Relaxed structures from a DFT study of interstitial Al in C (Fd-3m)

They can include metastable forms and reference structures, such as a clean host or a free molecule. Learned potentials proposed many of the starting structures, and made any amorphous part.

A periodic cell (AlC128, charge -3), relaxed in HSE06:
129
Lattice="7.1195 -7.1195 0 7.1195 0 7.1195 0 -7.1195 7.1195" pbc="T T T"
C 6.658 -5.766 1.333
C 4.865 -3.932 1.258
C 3.1 -2.181 1.293
C 1.326 -0.424 1.315
C 3.885 -4.719 2.083
C 7.578 -8.484 2.191
C 5.833 -6.75 2.242
C 2.169 -3.065 2.175
C 6.724 -7.679 3.039
C 3.035 -3.894 3.003
C 6.74 -3.85 2.956
C 4.859 -2.142 3.037
C 8.398 -5.763 3.114
C 1.329 -2.209 3.085
C 3.098 -0.413 3.091
C 5.264 -6.204 3.48
Al 5.074 -4.43 3.545
C 3.863 -2.952 3.805
C 7.533 -6.779 3.937
C 7.572 -10.236 3.983
C 5.774 -8.529 3.986
C 9.327 -8.427 3.992
C 4.03 -6.772 4.045
C 2.249 -4.864 3.962
C 6.314 -6.221 4.56
C 3.121 -2.205 4.838
C 6.677 -9.371 4.874
C 4.808 -7.722 4.937
C 8.434 -7.557 4.866
C 3.158 -5.766 4.871
C 10.213 -5.764 4.876
C 1.356 -3.998 4.868
C 8.482 -3.93 4.89
C 6.668 -2.203 4.879
C 4.887 -0.425 4.873
C 6.471 -4.973 5.094
C 5.269 -4.246 5.292
C 7.57 -11.999 5.761
C 5.778 -10.238 5.766
C 9.373 -10.229 5.75
C 3.958 -8.513 5.786
C 7.567 -8.462 5.758
C 11.12 -8.438 5.76
C 5.696 -6.854 5.758
C 2.233 -6.646 5.757
C 9.314 -6.643 5.762
C 4.051 -4.933 5.859
C 7.592 -4.698 5.855
C 5.833 -3.056 5.874
C 4.882 -9.341 6.648
C 8.472 -9.341 6.638
C 6.669 -7.574 6.637
C 8.436 -5.735 6.649
C 10.226 -3.977 6.646
C 6.675 -11.116 6.654
C 3.106 -7.553 6.656
C 10.227 -7.539 6.651
C 1.34 -5.766 6.654
C 4.885 -5.846 6.693
C 12.008 -5.766 6.658
C 3.143 -4.007 6.657
C 4.894 -2.189 6.674
C 8.457 -2.184 6.66
C 6.67 -0.419 6.659
C 6.747 -3.878 6.791
C 7.554 -13.765 7.549
C 5.767 -11.994 7.549
C 9.349 -11.992 7.539
C 3.999 -10.192 7.513
C 7.573 -10.212 7.527
C 11.128 -10.22 7.548
C 2.215 -8.413 7.536
C 5.785 -8.428 7.521
C 9.346 -8.436 7.538
C 7.553 -6.645 7.522
C 9.33 -4.877 7.533
C 12.896 -8.425 7.559
C 3.997 -6.677 7.564
C 11.121 -6.646 7.558
C 5.811 -4.885 7.568
C 7.587 -3.049 7.607
C 8.462 -11.113 8.419
C 6.681 -9.277 8.381
C 10.235 -9.333 8.435
C 4.89 -7.537 8.423
C 8.462 -7.529 8.422
C 3.102 -5.772 8.441
C 6.681 -5.768 8.441
C 10.24 -5.726 8.432
C 4.896 -4.004 8.44
C 8.45 -3.966 8.434
C 6.682 -2.203 8.449
C 12.017 -7.547 8.456
C 5.82 -10.127 9.232
C 9.315 -13.761 9.336
C 7.545 -11.964 9.31
C 11.11 -12.002 9.328
C 9.335 -10.215 9.322
C 12.902 -10.236 9.323
C 3.998 -8.393 9.289
C 7.57 -8.413 9.305
C 11.123 -8.449 9.327
C 5.782 -6.655 9.323
C 9.364 -6.642 9.32
C 7.573 -4.879 9.325
C 10.212 -11.121 10.216
C 12.006 -9.37 10.211
C 8.46 -9.299 10.211
C 10.249 -7.552 10.219
C 6.673 -7.542 10.21
C 4.886 -5.77 10.216
C 8.471 -5.762 10.213
C 6.678 -4.001 10.215
C 11.108 -13.772 11.106
C 9.308 -11.994 11.121
C 12.9 -12.005 11.104
C 7.564 -10.186 11.081
C 11.104 -10.239 11.104
C 5.769 -8.432 11.098
C 9.346 -8.428 11.096
C 7.568 -6.652 11.1
C 12.005 -11.122 11.993
C 10.216 -9.344 12
C 8.46 -7.538 11.992
C 6.676 -5.77 11.994
C 12.897 -13.774 12.885
C 11.108 -12.001 12.884
C 9.35 -10.195 12.877
C 7.561 -8.423 12.88

A periodic cell (AlC128, charge +3), relaxed in DD-RSH-CAM:
129
Lattice="7.1195 -7.1195 0 7.1195 0 7.1195 0 -7.1195 7.1195" pbc="T T T"
C 4.893 -3.999 1.35
C 3.115 -2.226 1.335
C 1.337 -0.449 1.335
C 6.683 -5.789 1.351
C 7.563 -8.453 2.227
C 5.784 -6.676 2.234
C 4.004 -4.896 2.233
C 2.227 -3.117 2.226
C 6.675 -7.564 3.116
C 4.895 -5.785 3.12
C 8.439 -5.787 3.107
C 3.118 -4.007 3.117
C 6.673 -4.007 3.117
C 1.338 -2.225 3.112
C 4.893 -2.24 3.108
C 3.069 -0.493 3.068
C 7.581 -10.217 4.004
C 9.328 -8.471 4.006
C 5.784 -8.446 4.004
C 4.004 -6.674 4.006
C 7.555 -6.675 4.005
C 2.232 -4.895 4.005
C 5.782 -4.896 4.006
C 4.004 -3.123 4.005
C 6.683 -9.329 4.892
C 4.895 -7.561 4.895
C 8.439 -7.573 4.893
C 3.12 -5.785 4.895
C 6.671 -5.785 4.895
C 10.102 -5.785 4.894
C 1.351 -3.997 4.892
C 4.896 -4.01 4.895
C 8.439 -3.997 4.897
C 3.108 -2.241 4.894
C 6.683 -2.241 4.898
C 4.894 -0.579 4.901
C 7.599 -12 5.799
C 5.797 -10.2 5.797
C 9.344 -10.236 5.787
C 7.561 -8.453 5.787
C 11.107 -8.491 5.801
C 4.004 -8.447 5.784
C 2.232 -6.675 5.785
C 5.782 -6.674 5.784
C 9.307 -6.69 5.8
C 4.004 -4.896 5.784
C 7.555 -4.895 5.784
C 5.784 -3.124 5.785
C 6.677 -11.123 6.677
C 4.893 -9.33 6.681
C 8.454 -9.345 6.674
C 3.118 -7.564 6.673
C 6.673 -7.563 6.673
C 10.23 -7.569 6.679
C 1.351 -5.788 6.682
C 4.896 -5.785 6.67
C 8.439 -5.783 6.682
C 3.117 -4.007 6.673
C 6.675 -4.006 6.673
C 10.189 -3.959 6.721
C 4.898 -2.242 6.684
C 8.457 -2.226 6.678
C 6.726 -0.495 6.725
C 12.016 -5.792 6.807
C 7.581 -13.795 7.582
C 5.797 -12.002 7.6
C 9.344 -12.012 7.563
C 4.005 -10.22 7.58
C 7.564 -10.232 7.567
C 11.119 -10.236 7.563
C 2.227 -8.454 7.563
C 5.785 -8.453 7.563
C 9.338 -8.458 7.568
C 12.903 -8.473 7.583
C 4.004 -6.675 7.556
C 7.561 -6.677 7.563
C 11.107 -6.692 7.601
C 5.784 -4.895 7.556
C 9.328 -4.897 7.58
C 7.563 -3.117 7.563
C 4.893 -7.572 8.439
C 3.108 -5.787 8.438
C 6.683 -5.782 8.438
C 4.898 -3.996 8.438
C 8.453 -11.125 8.454
C 6.673 -9.345 8.455
C 10.234 -9.345 8.455
C 8.454 -7.564 8.455
C 12.017 -7.574 8.472
C 10.227 -5.784 8.47
C 8.457 -4.002 8.454
C 6.68 -2.225 8.455
C 9.328 -13.793 9.328
C 7.561 -12.012 9.346
C 11.107 -11.998 9.308
C 5.785 -10.236 9.346
C 9.338 -10.231 9.341
C 12.902 -10.217 9.327
C 4.004 -8.47 9.329
C 7.564 -8.457 9.342
C 11.119 -8.453 9.346
C 5.796 -6.688 9.308
C 9.344 -6.678 9.346
C 7.581 -4.895 9.327
C 4.895 -5.779 10.1
C 10.23 -11.12 10.23
C 8.453 -9.344 10.235
C 12.017 -9.328 10.226
C 6.676 -7.566 10.233
C 10.236 -7.563 10.237
C 8.471 -5.782 10.227
C 6.726 -3.955 10.184
C 11.019 -13.891 11.027
C 13.004 -11.907 11.018
C 9.307 -11.999 11.109
C 7.561 -10.236 11.122
C 11.107 -10.199 11.108
C 5.797 -8.49 11.112
C 9.344 -8.453 11.122
C 7.599 -6.689 11.111
Al 12.021 -12.906 12.012
C 12.016 -10.993 12.007
C 10.227 -9.329 12.016
C 8.471 -7.573 12.017
C 6.808 -5.784 12.015
C 9.328 -10.219 12.903
C 7.581 -8.472 12.905
C 13.003 -13.9 13.014
C 11.022 -11.92 13.001

A periodic cell (AlC128, charge +2, atomic moments summing to 0.7 μB), relaxed in DD-RSH-CAM:
129
Lattice="7.1195 -7.1195 0 7.1195 0 7.1195 0 -7.1195 7.1195" pbc="T T T"
C 6.674 -5.787 1.342
C 4.888 -4.002 1.347
C 3.12 -2.223 1.332
C 1.341 -0.442 1.332
C 7.57 -8.446 2.22
C 5.781 -6.677 2.231
C 4 -4.899 2.236
C 2.232 -3.112 2.223
C 6.679 -7.559 3.112
C 4.895 -5.787 3.12
C 8.448 -5.787 3.116
C 3.119 -4.004 3.117
C 6.672 -4.009 3.117
C 1.354 -2.213 3.107
C 4.895 -2.234 3.111
C 3.092 -0.469 3.089
C 7.601 -10.205 3.99
C 9.339 -8.46 4.008
C 5.791 -8.442 3.997
C 4.005 -6.678 4.007
C 7.557 -6.676 4.006
C 2.234 -4.895 4.004
C 5.782 -4.898 4.007
C 4.005 -3.12 4.006
C 6.707 -9.314 4.888
C 4.898 -7.564 4.892
C 8.432 -7.584 4.899
C 3.121 -5.787 4.894
C 6.67 -5.787 4.896
C 1.355 -3.995 4.887
C 4.896 -4.008 4.895
C 8.442 -4.002 4.902
C 3.113 -2.235 4.894
C 6.679 -2.234 4.896
C 4.894 -0.522 4.9
C 10.078 -5.822 4.963
C 7.595 -12.003 5.79
C 5.825 -10.193 5.76
C 9.346 -10.237 5.786
C 4.008 -8.457 5.78
C 7.565 -8.454 5.784
C 11.108 -8.48 5.8
C 2.233 -6.678 5.783
C 5.782 -6.678 5.783
C 9.275 -6.727 5.813
C 4.005 -4.897 5.783
C 7.552 -4.899 5.789
C 5.783 -3.12 5.784
C 10.838 -5.026 6.063
C 6.668 -11.129 6.663
C 4.895 -9.35 6.662
C 8.449 -9.354 6.675
C 3.121 -7.568 6.67
C 6.669 -7.571 6.673
C 10.215 -7.591 6.695
C 1.349 -5.787 6.676
C 4.897 -5.787 6.669
C 8.423 -5.793 6.695
C 3.118 -4.008 6.672
C 6.674 -4.004 6.672
C 10.161 -3.985 6.749
C 4.896 -2.235 6.678
C 8.459 -2.224 6.672
C 6.704 -0.47 6.701
C 11.95 -5.824 6.828
C 7.573 -13.789 7.571
C 5.772 -12.01 7.589
C 9.345 -12.014 7.562
C 4.001 -10.234 7.57
C 7.558 -10.244 7.565
C 11.12 -10.237 7.56
C 2.229 -8.452 7.561
C 5.781 -8.465 7.557
C 9.331 -8.475 7.576
C 12.901 -8.461 7.571
C 4.006 -6.677 7.556
C 7.551 -6.685 7.569
C 11.095 -6.727 7.632
C 5.784 -4.895 7.554
C 9.298 -4.893 7.61
C 7.566 -3.112 7.558
C 4.896 -7.573 8.44
C 3.114 -5.786 8.441
C 6.682 -5.782 8.44
C 4.903 -3.994 8.434
C 6.685 -2.213 8.438
C 8.453 -11.131 8.455
C 6.671 -9.353 8.453
C 10.234 -9.354 8.46
C 8.449 -7.573 8.46
C 12.011 -7.583 8.478
C 10.215 -5.793 8.487
C 8.452 -4.002 8.459
C 9.338 -13.788 9.337
C 7.56 -12.016 9.347
C 11.116 -12.001 9.312
C 5.782 -10.239 9.347
C 9.341 -10.243 9.348
C 12.916 -10.205 9.307
C 4.007 -8.462 9.335
C 7.563 -8.466 9.344
C 11.122 -8.455 9.343
C 5.798 -6.687 9.315
C 7.594 -4.889 9.314
C 9.338 -6.685 9.357
C 4.918 -5.764 10.118
C 6.769 -3.944 10.141
C 10.245 -11.127 10.24
C 8.456 -9.352 10.239
C 12.02 -9.314 10.202
C 6.678 -7.569 10.231
C 10.236 -7.571 10.24
C 8.469 -5.783 10.228
C 13.058 -11.865 10.963
C 11.065 -13.871 11.085
C 9.318 -12.009 11.135
C 7.561 -10.239 11.125
C 11.144 -10.194 11.083
C 5.793 -8.476 11.116
C 9.35 -8.465 11.126
C 7.592 -6.688 11.11
C 12.189 -10.913 11.839
Al 11.983 -12.678 12.049
C 10.247 -9.35 12.015
C 8.47 -7.574 12.014
C 6.79 -5.771 11.994
C 9.337 -10.234 12.907
C 7.574 -8.464 12.902
C 12.946 -13.876 12.968

A periodic cell (AlC128, charge +1), relaxed in DD-RSH-CAM:
129
Lattice="7.1195 -7.1195 0 7.1195 0 7.1195 0 -7.1195 7.1195" pbc="T T T"
C 6.672 -5.785 1.34
C 4.888 -4 1.342
C 3.125 -2.22 1.329
C 1.339 -0.435 1.333
C 7.57 -8.444 2.221
C 5.782 -6.676 2.23
C 4 -4.897 2.235
C 2.232 -3.108 2.224
C 6.681 -7.559 3.115
C 4.896 -5.786 3.119
C 8.461 -5.788 3.137
C 3.12 -4.003 3.117
C 6.677 -4.01 3.118
C 1.357 -2.21 3.108
C 4.903 -2.241 3.103
C 3.121 -0.477 3.066
C 7.6 -10.211 3.99
C 9.356 -8.452 4
C 5.794 -8.446 3.999
C 4.008 -6.678 4.006
C 7.565 -6.678 4.011
C 2.233 -4.896 4.003
C 5.785 -4.899 4.006
C 4.01 -3.12 4.002
C 4.92 -0.527 4.847
C 6.709 -9.321 4.89
C 4.901 -7.565 4.892
C 8.447 -7.584 4.898
C 3.122 -5.787 4.893
C 6.673 -5.787 4.899
C 1.353 -3.998 4.887
C 4.899 -4.008 4.893
C 8.422 -3.978 4.909
C 3.118 -2.231 4.888
C 6.685 -2.236 4.891
C 9.95 -5.669 5.177
C 7.584 -12.005 5.784
C 5.83 -10.206 5.758
C 9.351 -10.237 5.783
C 4.012 -8.457 5.78
C 7.573 -8.459 5.778
C 11.115 -8.468 5.778
C 2.232 -6.676 5.781
C 5.786 -6.679 5.782
C 9.264 -6.739 5.837
C 4.008 -4.897 5.782
C 7.545 -4.895 5.798
C 5.783 -3.117 5.782
C 10.731 -5.007 6.115
C 6.672 -11.129 6.664
C 4.903 -9.352 6.657
C 8.456 -9.357 6.674
C 3.122 -7.565 6.668
C 6.677 -7.574 6.668
C 10.218 -7.591 6.691
C 1.345 -5.785 6.672
C 4.899 -5.788 6.668
C 8.406 -5.8 6.718
C 3.12 -4.008 6.671
C 6.669 -4.001 6.676
C 4.896 -2.226 6.67
C 8.446 -2.203 6.676
C 6.682 -0.445 6.684
C 11.93 -5.809 6.805
C 10.156 -3.922 6.773
C 5.79 -8.471 7.547
C 7.566 -13.785 7.566
C 5.764 -12.009 7.576
C 9.349 -12.017 7.562
C 4.002 -10.213 7.577
C 7.567 -10.249 7.566
C 11.125 -10.237 7.559
C 9.341 -8.481 7.576
C 12.897 -8.451 7.563
C 2.226 -8.444 7.563
C 4.011 -6.68 7.553
C 7.55 -6.686 7.572
C 11.095 -6.721 7.625
C 5.787 -4.896 7.556
C 9.292 -4.88 7.623
C 7.561 -3.105 7.562
C 6.68 -9.358 8.449
C 4.909 -7.582 8.425
C 3.119 -5.79 8.443
C 6.696 -5.788 8.431
C 4.905 -3.999 8.44
C 6.681 -2.21 8.441
C 8.461 -11.136 8.461
C 10.24 -9.361 8.464
C 8.457 -7.576 8.457
C 12.008 -7.58 8.474
C 10.214 -5.789 8.489
C 8.447 -3.994 8.471
C 9.349 -13.789 9.344
C 11.132 -12.021 9.318
C 5.787 -10.245 9.342
C 12.917 -10.213 9.315
C 4.009 -8.477 9.314
C 7.578 -8.473 9.34
C 11.127 -8.458 9.346
C 5.834 -6.696 9.282
C 7.592 -4.89 9.318
C 7.568 -12.02 9.353
C 9.353 -10.257 9.358
C 9.341 -6.685 9.357
C 4.963 -5.817 10.086
C 8.465 -9.358 10.24
C 12.022 -9.323 10.21
C 6.697 -7.581 10.219
C 10.239 -7.572 10.24
C 8.467 -5.785 10.23
C 6.758 -3.963 10.157
C 10.256 -11.147 10.263
C 4.104 -6.84 10.935
C 13.061 -11.919 10.988
C 7.558 -10.233 11.13
C 11.159 -10.21 11.099
C 5.818 -8.494 11.11
C 9.354 -8.466 11.127
C 7.587 -6.688 11.11
C 9.297 -11.991 11.183
C 12.19 -10.96 11.867
Al 11.779 -12.685 11.978
C 10.249 -9.35 12.02
C 8.468 -7.57 12.012
C 6.747 -5.769 11.988
C 12.922 -13.829 12.92
C 9.322 -10.208 12.919
C 7.562 -8.449 12.9

A periodic cell (AlC128, atomic moments summing to 0.7 μB), relaxed in DD-RSH-CAM:
129
Lattice="7.1195 -7.1195 0 7.1195 0 7.1195 0 -7.1195 7.1195" pbc="T T T"
C 6.669 -5.772 1.33
C 4.886 -3.955 1.264
C 3.108 -2.19 1.301
C 1.332 -0.428 1.318
C 3.875 -4.752 2.063
C 7.582 -8.483 2.195
C 5.827 -6.757 2.217
C 2.196 -3.076 2.184
C 6.719 -7.673 3.04
C 3.058 -3.93 3.041
C 6.79 -3.873 2.99
C 4.883 -2.138 3.044
C 8.417 -5.765 3.097
C 1.338 -2.218 3.09
C 3.105 -0.416 3.092
C 5.19 -6.182 3.413
Al 5.114 -4.373 3.518
C 7.524 -6.75 3.92
C 3.924 -2.979 3.863
C 7.574 -10.24 3.984
C 5.775 -8.525 3.985
C 9.331 -8.429 3.983
C 4.004 -6.786 4.04
C 2.246 -4.88 3.976
C 6.28 -6.176 4.512
C 6.678 -9.371 4.874
C 4.816 -7.714 4.93
C 8.428 -7.554 4.861
C 3.152 -5.786 4.874
C 10.213 -5.762 4.871
C 1.356 -4 4.873
C 8.471 -3.917 4.874
C 3.122 -2.2 4.857
C 6.671 -2.186 4.885
C 4.888 -0.418 4.875
C 6.371 -4.938 5.075
C 5.249 -4.238 5.362
C 9.305 -6.642 5.745
C 7.572 -12.005 5.762
C 5.78 -10.244 5.766
C 9.369 -10.227 5.75
C 3.962 -8.515 5.789
C 7.563 -8.46 5.753
C 11.119 -8.428 5.763
C 5.687 -6.828 5.765
C 2.231 -6.657 5.764
C 4.037 -4.944 5.841
C 7.566 -4.66 5.821
C 5.836 -3.025 5.912
C 8.469 -9.337 6.638
C 6.666 -7.575 6.632
C 10.218 -7.536 6.646
C 8.401 -5.737 6.616
C 10.222 -3.982 6.642
C 6.681 -11.119 6.652
C 4.886 -9.351 6.653
C 3.11 -7.56 6.66
C 1.343 -5.768 6.655
C 4.887 -5.849 6.707
C 12.007 -5.768 6.654
C 3.14 -3.998 6.654
C 4.89 -2.174 6.688
C 8.46 -2.183 6.666
C 6.671 -0.416 6.661
C 6.746 -3.864 6.802
C 7.561 -13.771 7.549
C 5.778 -12.005 7.544
C 9.357 -11.997 7.536
C 3.994 -10.202 7.522
C 7.576 -10.217 7.525
C 2.22 -8.419 7.543
C 5.781 -8.435 7.525
C 9.343 -8.437 7.534
C 11.117 -6.652 7.545
C 7.542 -6.645 7.517
C 9.31 -4.867 7.517
C 11.127 -10.217 7.551
C 12.898 -8.42 7.564
C 3.996 -6.683 7.57
C 5.806 -4.882 7.585
C 7.596 -3.043 7.618
C 8.474 -11.111 8.411
C 6.69 -9.288 8.385
C 10.233 -9.333 8.432
C 12.01 -7.553 8.445
C 4.896 -7.543 8.429
C 8.456 -7.532 8.414
C 3.108 -5.772 8.441
C 6.68 -5.77 8.447
C 10.218 -5.756 8.411
C 4.894 -3.999 8.445
C 8.455 -3.972 8.443
C 6.682 -2.2 8.456
C 5.824 -10.132 9.249
C 9.326 -13.769 9.331
C 7.574 -11.974 9.3
C 11.113 -12.003 9.33
C 9.34 -10.213 9.319
C 12.903 -10.233 9.328
C 11.12 -8.453 9.322
C 4 -8.402 9.296
C 7.57 -8.413 9.305
C 5.782 -6.656 9.328
C 9.351 -6.652 9.317
C 7.572 -4.881 9.331
C 10.216 -11.117 10.214
C 12.005 -9.367 10.211
C 8.468 -9.292 10.206
C 10.238 -7.564 10.211
C 6.679 -7.538 10.212
C 4.889 -5.769 10.218
C 8.47 -5.768 10.213
C 6.678 -4.001 10.217
C 11.11 -13.771 11.105
C 9.312 -11.993 11.114
C 12.902 -12.006 11.105
C 7.586 -10.16 11.078
C 11.107 -10.239 11.104
C 5.776 -8.42 11.103
C 9.345 -8.431 11.096
C 7.57 -6.652 11.103
C 12.006 -11.123 11.992
C 10.217 -9.346 11.996
C 8.461 -7.54 11.992
C 6.678 -5.77 11.995
C 12.899 -13.773 12.885
C 11.11 -12.002 12.882
C 9.344 -10.195 12.879
C 7.564 -8.418 12.888

A periodic cell (AlC128, charge -1), relaxed in DD-RSH-CAM:
129
Lattice="7.1195 -7.1195 0 7.1195 0 7.1195 0 -7.1195 7.1195" pbc="T T T"
C 6.662 -5.766 1.336
C 4.859 -3.939 1.252
C 3.103 -2.184 1.298
C 1.329 -0.424 1.317
C 3.865 -4.735 2.06
C 7.583 -8.481 2.194
C 5.834 -6.753 2.239
C 2.181 -3.064 2.184
C 6.729 -7.677 3.042
C 3.043 -3.912 3.012
C 6.769 -3.874 2.994
C 4.883 -2.143 3.044
C 8.415 -5.767 3.103
C 1.333 -2.212 3.086
C 3.105 -0.417 3.091
C 5.254 -6.216 3.48
Al 5.068 -4.466 3.456
C 7.543 -6.767 3.932
C 3.933 -2.993 3.854
C 7.575 -10.238 3.984
C 5.779 -8.527 3.99
C 9.338 -8.436 3.984
C 4.023 -6.783 4.049
C 2.247 -4.869 3.966
C 6.305 -6.212 4.54
C 6.679 -9.373 4.876
C 4.814 -7.717 4.943
C 8.442 -7.564 4.864
C 3.154 -5.781 4.869
C 10.213 -5.762 4.872
C 1.356 -4 4.869
C 8.468 -3.915 4.873
C 3.132 -2.208 4.851
C 6.668 -2.186 4.881
C 4.888 -0.417 4.875
C 6.377 -4.95 5.064
C 5.25 -4.245 5.328
C 9.373 -10.23 5.748
C 9.308 -6.644 5.747
C 7.571 -12.001 5.762
C 5.779 -10.241 5.768
C 3.96 -8.513 5.792
C 7.567 -8.465 5.758
C 11.12 -8.429 5.762
C 5.697 -6.841 5.782
C 2.23 -6.651 5.761
C 4.043 -4.944 5.833
C 7.563 -4.661 5.818
C 5.831 -3.033 5.897
C 8.473 -9.34 6.64
C 6.668 -7.583 6.644
C 8.397 -5.735 6.611
C 10.219 -3.978 6.641
C 6.677 -11.119 6.655
C 4.882 -9.344 6.651
C 3.107 -7.556 6.659
C 10.223 -7.534 6.65
C 4.889 -5.85 6.705
C 1.342 -5.766 6.655
C 12.005 -5.766 6.657
C 3.144 -4 6.652
C 4.891 -2.176 6.684
C 8.457 -2.18 6.664
C 6.67 -0.413 6.662
C 6.741 -3.865 6.794
C 5.767 -11.996 7.548
C 9.356 -11.995 7.537
C 3.996 -10.193 7.514
C 7.574 -10.217 7.527
C 2.217 -8.414 7.541
C 5.782 -8.439 7.529
C 9.345 -8.435 7.536
C 7.544 -6.646 7.519
C 9.306 -4.872 7.513
C 7.557 -13.765 7.551
C 11.128 -10.216 7.551
C 12.897 -8.417 7.565
C 3.996 -6.682 7.57
C 11.117 -6.646 7.553
C 5.805 -4.882 7.581
C 7.59 -3.043 7.613
C 8.471 -11.11 8.415
C 6.687 -9.291 8.39
C 10.235 -9.33 8.434
C 4.895 -7.544 8.43
C 8.46 -7.528 8.417
C 3.108 -5.772 8.441
C 6.68 -5.769 8.445
C 10.218 -5.736 8.412
C 4.895 -3.998 8.444
C 8.451 -3.968 8.438
C 12.014 -7.545 8.457
C 6.681 -2.198 8.454
C 5.814 -10.133 9.249
C 9.325 -13.767 9.333
C 7.566 -11.971 9.307
C 11.113 -12.001 9.33
C 9.341 -10.212 9.32
C 12.903 -10.232 9.328
C 3.999 -8.402 9.297
C 7.571 -8.411 9.305
C 11.123 -8.45 9.327
C 5.782 -6.655 9.327
C 9.358 -6.644 9.316
C 7.572 -4.878 9.328
C 10.216 -11.115 10.216
C 12.008 -9.365 10.214
C 8.466 -9.291 10.206
C 10.249 -7.556 10.216
C 6.678 -7.537 10.211
C 4.889 -5.768 10.217
C 8.472 -5.764 10.211
C 6.679 -4 10.217
C 11.109 -13.77 11.105
C 9.311 -11.993 11.115
C 12.901 -12.003 11.105
C 7.578 -10.162 11.075
C 11.107 -10.237 11.105
C 5.774 -8.42 11.101
C 9.347 -8.427 11.095
C 7.57 -6.649 11.101
C 12.005 -11.121 11.994
C 10.215 -9.343 11.997
C 8.46 -7.537 11.991
C 6.677 -5.768 11.994
C 12.898 -13.77 12.886
C 11.108 -11.999 12.883
C 9.341 -10.194 12.876
C 7.561 -8.416 12.885

A periodic cell (AlC128, charge -2, atomic moments summing to 0.6 μB), relaxed in DD-RSH-CAM:
129
Lattice="7.1195 -7.1195 0 7.1195 0 7.1195 0 -7.1195 7.1195" pbc="T T T"
C 6.66 -5.766 1.334
C 4.861 -3.936 1.256
C 3.101 -2.181 1.294
C 1.327 -0.423 1.315
C 3.874 -4.725 2.074
C 7.579 -8.482 2.192
C 5.834 -6.748 2.242
C 2.17 -3.064 2.175
C 6.726 -7.678 3.039
C 3.031 -3.897 3.001
C 6.746 -3.865 2.978
C 4.866 -2.143 3.039
C 8.408 -5.766 3.107
C 1.329 -2.209 3.084
C 3.101 -0.413 3.091
C 5.263 -6.202 3.482
Al 5.053 -4.438 3.519
C 3.882 -2.967 3.821
C 7.539 -6.775 3.932
C 7.572 -10.236 3.982
C 5.776 -8.528 3.987
C 9.331 -8.429 3.988
C 4.029 -6.776 4.046
C 2.247 -4.864 3.962
C 6.314 -6.221 4.549
C 3.122 -2.204 4.841
C 6.678 -9.372 4.875
C 4.812 -7.719 4.939
C 8.438 -7.559 4.865
C 3.159 -5.771 4.868
C 10.213 -5.764 4.873
C 1.355 -3.998 4.867
C 8.471 -3.926 4.884
C 6.668 -2.192 4.88
C 4.887 -0.422 4.874
C 6.443 -4.975 5.094
C 5.272 -4.248 5.304
C 9.373 -10.229 5.747
C 7.57 -11.999 5.762
C 5.778 -10.239 5.767
C 3.96 -8.513 5.788
C 7.568 -8.464 5.758
C 11.119 -8.434 5.76
C 5.698 -6.85 5.77
C 2.234 -6.646 5.758
C 9.311 -6.644 5.755
C 4.059 -4.935 5.843
C 7.588 -4.688 5.853
C 5.835 -3.046 5.883
C 8.472 -9.341 6.639
C 6.669 -7.581 6.641
C 8.419 -5.736 6.635
C 10.222 -3.979 6.644
C 6.675 -11.117 6.654
C 4.881 -9.342 6.65
C 3.107 -7.555 6.656
C 10.225 -7.538 6.651
C 1.342 -5.765 6.653
C 4.891 -5.848 6.699
C 12.006 -5.766 6.658
C 3.147 -4.002 6.652
C 4.895 -2.184 6.677
C 8.456 -2.181 6.661
C 6.67 -0.415 6.659
C 6.746 -3.87 6.795
C 7.555 -13.765 7.549
C 5.766 -11.995 7.549
C 9.355 -11.993 7.535
C 3.997 -10.193 7.513
C 7.573 -10.215 7.528
C 11.129 -10.218 7.549
C 2.216 -8.413 7.537
C 5.784 -8.433 7.526
C 9.345 -8.437 7.538
C 7.55 -6.647 7.524
C 9.32 -4.875 7.526
C 12.897 -8.42 7.561
C 3.998 -6.679 7.565
C 11.119 -6.646 7.556
C 5.808 -4.883 7.576
C 7.588 -3.045 7.61
C 8.467 -11.113 8.417
C 6.682 -9.286 8.386
C 10.236 -9.332 8.435
C 4.89 -7.54 8.425
C 8.461 -7.53 8.422
C 3.105 -5.772 8.44
C 6.68 -5.768 8.445
C 10.23 -5.73 8.424
C 4.896 -4 8.442
C 8.448 -3.966 8.435
C 12.017 -7.545 8.457
C 6.681 -2.2 8.451
C 5.815 -10.133 9.242
C 9.321 -13.764 9.333
C 7.554 -11.968 9.31
C 11.111 -12.002 9.328
C 9.337 -10.214 9.32
C 12.903 -10.233 9.326
C 3.999 -8.396 9.292
C 7.569 -8.415 9.306
C 11.124 -8.449 9.326
C 5.781 -6.657 9.324
C 9.362 -6.643 9.319
C 7.572 -4.878 9.327
C 10.214 -11.118 10.215
C 12.006 -9.368 10.212
C 8.462 -9.297 10.21
C 10.25 -7.554 10.217
C 6.675 -7.54 10.211
C 4.887 -5.77 10.215
C 8.471 -5.763 10.212
C 6.678 -4.001 10.216
C 11.109 -13.771 11.106
C 9.309 -11.994 11.118
C 12.899 -12.005 11.105
C 7.567 -10.175 11.078
C 11.105 -10.239 11.105
C 5.769 -8.427 11.098
C 9.347 -8.428 11.096
C 7.569 -6.651 11.101
C 12.005 -11.122 11.994
C 10.215 -9.344 11.998
C 8.461 -7.536 11.991
C 6.677 -5.768 11.995
C 12.896 -13.771 12.885
C 11.108 -12.001 12.883
C 9.344 -10.196 12.876
C 7.562 -8.418 12.881
